Relaxed structures: Ti2InN

In Ti2InN, a fraction x of the In atoms was replaced by Al. Every composition used one cell of 12 atoms with 3 of these sites, and the atoms and the lattice relaxed.

Ti2InN (C2/m), relaxed in r2SCAN (our DFT code):
{"group": "C2/m", "cell": {"a": 5.317, "b": 3.07, "c": 7.253, "beta": 104.16}, "sites": [["In", "2a", 0, 0, 0], ["N", "2d", 0, 0.5, 0.5], ["Ti", "4i", 0.2197, 0, 0.6584]]}

Ti2InN (C2/m), relaxed in PBEsol (our DFT code):
{"group": "C2/m", "cell": {"a": 5.291, "b": 3.055, "c": 7.178, "beta": 104.24}, "sites": [["In", "2a", 0, 0, 0], ["N", "2d", 0, 0.5, 0.5], ["Ti", "4i", 0.2193, 0, 0.6575]]}

Ti2InN (C2/m), relaxed in SG4 (VASP):
{"group": "C2/m", "cell": {"a": 5.283, "b": 3.05, "c": 7.203, "beta": 104.16}, "sites": [["In", "2a", 0, 0, 0], ["N", "2d", 0, 0.5, 0.5], ["Ti", "4i", 0.2195, 0, 0.658]]}

Ti2InN (C2/m), relaxed in HSE06 (our DFT code):
{"group": "C2/m", "cell": {"a": 5.264, "b": 3.04, "c": 7.277, "beta": 103.99}, "sites": [["In", "2a", 0, 0, 0], ["N", "2d", 0, 0.5, 0.5], ["Ti", "4i", 0.2199, 0, 0.6589]]}

Ti2InN (C2/m), relaxed in LDA (CP2K):
{"group": "C2/m", "cell": {"a": 5.26, "b": 3.038, "c": 7.089, "beta": 104.33}, "sites": [["In", "2a", 0, 0, 0], ["N", "2d", 0, 0.5, 0.5], ["Ti", "4i", 0.2192, 0, 0.6576]]}

Ti6AlIn2N3 (C2/m), relaxed in PBEsol (our DFT code):
{"group": "C2/m", "cell": {"a": 5.222, "b": 9.046, "c": 7.163, "beta": 104.06}, "sites": [["Al", "2a", 0, 0, 0], ["In", "4g", 0, 0.3333, 0], ["N", "2d", 0, 0.5, 0.5], ["N", "4h", 0, 0.1672, 0.5], ["Ti", "4i", 0.2184, 0, 0.6622], ["Ti", "8j", 0.2216, 0.3345, 0.6614]]}

Ti6AlIn2N3 (C2/m), relaxed in SG4 (VASP):
{"group": "C2/m", "cell": {"a": 5.221, "b": 9.043, "c": 7.174, "beta": 104.02}, "sites": [["Al", "2a", 0, 0, 0], ["In", "4g", 0, 0.3333, 0], ["N", "2d", 0, 0.5, 0.5], ["N", "4h", 0, 0.1671, 0.5], ["Ti", "4i", 0.2185, 0, 0.6623], ["Ti", "8j", 0.2216, 0.3344, 0.6615]]}

Ti6AlIn2N3 (C2/m), relaxed in HSE06 (our DFT code):
{"group": "C2/m", "cell": {"a": 5.213, "b": 9.033, "c": 7.223, "beta": 103.96}, "sites": [["Al", "2a", 0, 0, 0], ["In", "4g", 0, 0.3333, 0], ["N", "2d", 0, 0.5, 0.5], ["N", "4h", 0, 0.1672, 0.5], ["Ti", "4i", 0.2187, 0, 0.6628], ["Ti", "8j", 0.2221, 0.3346, 0.6619]]}

Ti6AlIn2N3 (C2/m), relaxed in LDA (CP2K):
{"group": "C2/m", "cell": {"a": 5.183, "b": 8.979, "c": 7.087, "beta": 104.12}, "sites": [["Al", "2a", 0, 0, 0], ["In", "4g", 0, 0.3332, 0], ["N", "2d", 0, 0.5, 0.5], ["N", "4h", 0, 0.1672, 0.5], ["Ti", "4i", 0.2186, 0, 0.6628], ["Ti", "8j", 0.2219, 0.3345, 0.662]]}

Ti6Al2InN3 (C2/m), relaxed in PBEsol (our DFT code):
{"group": "C2/m", "cell": {"a": 5.17, "b": 8.955, "c": 7.118, "beta": 104.0}, "sites": [["Al", "4g", 0, 0.3333, 0], ["In", "2a", 0, 0, 0], ["N", "2d", 0, 0.5, 0.5], ["N", "4h", 0, 0.1661, 0.5], ["Ti", "4i", 0.2239, 0, 0.6646], ["Ti", "8j", 0.2206, 0.3321, 0.6653]]}

Ti6Al2InN3 (C2/m), relaxed in SG4 (VASP):
{"group": "C2/m", "cell": {"a": 5.17, "b": 8.954, "c": 7.124, "beta": 103.98}, "sites": [["Al", "4g", 0, 0.3333, 0], ["In", "2a", 0, 0, 0], ["N", "2d", 0, 0.5, 0.5], ["N", "4h", 0, 0.1661, 0.5], ["Ti", "4i", 0.2239, 0, 0.6647], ["Ti", "8j", 0.2205, 0.3321, 0.6654]]}

Ti6Al2InN3 (C2/m), relaxed in HSE06 (our DFT code):
{"group": "C2/m", "cell": {"a": 5.168, "b": 8.947, "c": 7.15, "beta": 103.9}, "sites": [["Al", "4g", 0, 0.3333, 0], ["In", "2a", 0, 0, 0], ["N", "2d", 0, 0.5, 0.5], ["N", "4h", 0, 0.1661, 0.5], ["Ti", "4i", 0.2242, 0, 0.6649], ["Ti", "8j", 0.2206, 0.332, 0.6657]]}

Ti2AlN (C2/m), relaxed in r2SCAN (our DFT code):
{"group": "C2/m", "cell": {"a": 5.146, "b": 2.972, "c": 7.102, "beta": 103.98}, "sites": [["Al", "2a", 0, 0, 0], ["N", "2d", 0, 0.5, 0.5], ["Ti", "4i", 0.2232, 0, 0.6694]]}

Ti2AlN (started in C2/m), relaxed in PBEsol (our DFT code):
{"group": "R-3m", "cell": {"a": 2.959, "c": 20.543}, "sites": [["Al", "3a", 0, 0, 0], ["N", "3b", 0, 0, 0.5], ["Ti", "6c", 0, 0, 0.2228]]}

Ti2AlN (C2/m), relaxed in SG4 (VASP):
{"group": "C2/m", "cell": {"a": 5.126, "b": 2.958, "c": 7.061, "beta": 103.95}, "sites": [["Al", "2a", 0, 0, 0], ["N", "2d", 0, 0.5, 0.5], ["Ti", "4i", 0.2227, 0, 0.6685]]}

Ti2AlN (C2/m), relaxed in HSE06 (our DFT code):
{"group": "C2/m", "cell": {"a": 5.124, "b": 2.958, "c": 7.075, "beta": 103.94}, "sites": [["Al", "2a", 0, 0, 0], ["N", "2d", 0, 0.5, 0.5], ["Ti", "4i", 0.2229, 0, 0.6689]]}

Ti2AlN (C2/m), relaxed in LDA (CP2K):
{"group": "C2/m", "cell": {"a": 5.084, "b": 2.936, "c": 6.975, "beta": 104.07}, "sites": [["Al", "2a", 0, 0, 0], ["N", "2d", 0, 0.5, 0.5], ["Ti", "4i", 0.2231, 0, 0.6693]]}
